Relaxed structures: In2Al5As6Sb

In In2Al5As6Sb, every Sb atom was replaced by P or Bi. Each began in the structure of In2Al5As6Sb, and the atoms and the lattice relaxed within its symmetry.

In2Al5As6Sb (R3m), relaxed in LDA (CP2K):
{"group": "R3m", "cell": {"a": 4.101, "c": 70.786}, "sites": [["Al", "3a", 0, 0, 0.0002], ["Al", "3a", 0, 0, 0.1412], ["Al", "3a", 0, 0, 0.2883], ["Al", "3a", 0, 0, 0.5764], ["Al", "3a", 0, 0, 0.7121], ["As", "3a", 0, 0, 0.1069], ["As", "3a", 0, 0, 0.2537], ["As", "3a", 0, 0, 0.3893], ["As", "3a", 0, 0, 0.6776], ["As", "3a", 0, 0, 0.8182], ["As", "3a", 0, 0, 0.9656], ["In", "3a", 0, 0, 0.4263], ["In", "3a", 0, 0, 0.855], ["Sb", "3a", 0, 0, 0.5394]]}

In2Al5As6P (R3m), relaxed in LDA (CP2K):
{"group": "R3m", "cell": {"a": 4.044, "c": 69.362}, "sites": [["Al", "3a", 0, 0, 0.0011], ["Al", "3a", 0, 0, 0.2879], ["Al", "3a", 0, 0, 0.4274], ["Al", "3a", 0, 0, 0.7143], ["Al", "3a", 0, 0, 0.8562], ["As", "3a", 0, 0, 0.0363], ["As", "3a", 0, 0, 0.1785], ["As", "3a", 0, 0, 0.3231], ["As", "3a", 0, 0, 0.6101], ["As", "3a", 0, 0, 0.7495], ["As", "3a", 0, 0, 0.8911], ["In", "3a", 0, 0, 0.1408], ["In", "3a", 0, 0, 0.5725], ["P", "3a", 0, 0, 0.4611]]}

In2Al5As6Bi (R3m), relaxed in LDA (CP2K):
{"group": "R3m", "cell": {"a": 4.101, "c": 71.443}, "sites": [["Al", "3a", 0, 0, 0.0005], ["Al", "3a", 0, 0, 0.1401], ["Al", "3a", 0, 0, 0.2892], ["Al", "3a", 0, 0, 0.5779], ["Al", "3a", 0, 0, 0.712], ["As", "3a", 0, 0, 0.1062], ["As", "3a", 0, 0, 0.2548], ["As", "3a", 0, 0, 0.3891], ["As", "3a", 0, 0, 0.6778], ["As", "3a", 0, 0, 0.8171], ["As", "3a", 0, 0, 0.9663], ["Bi", "3a", 0, 0, 0.5399], ["In", "3a", 0, 0, 0.4256], ["In", "3a", 0, 0, 0.8535]]}
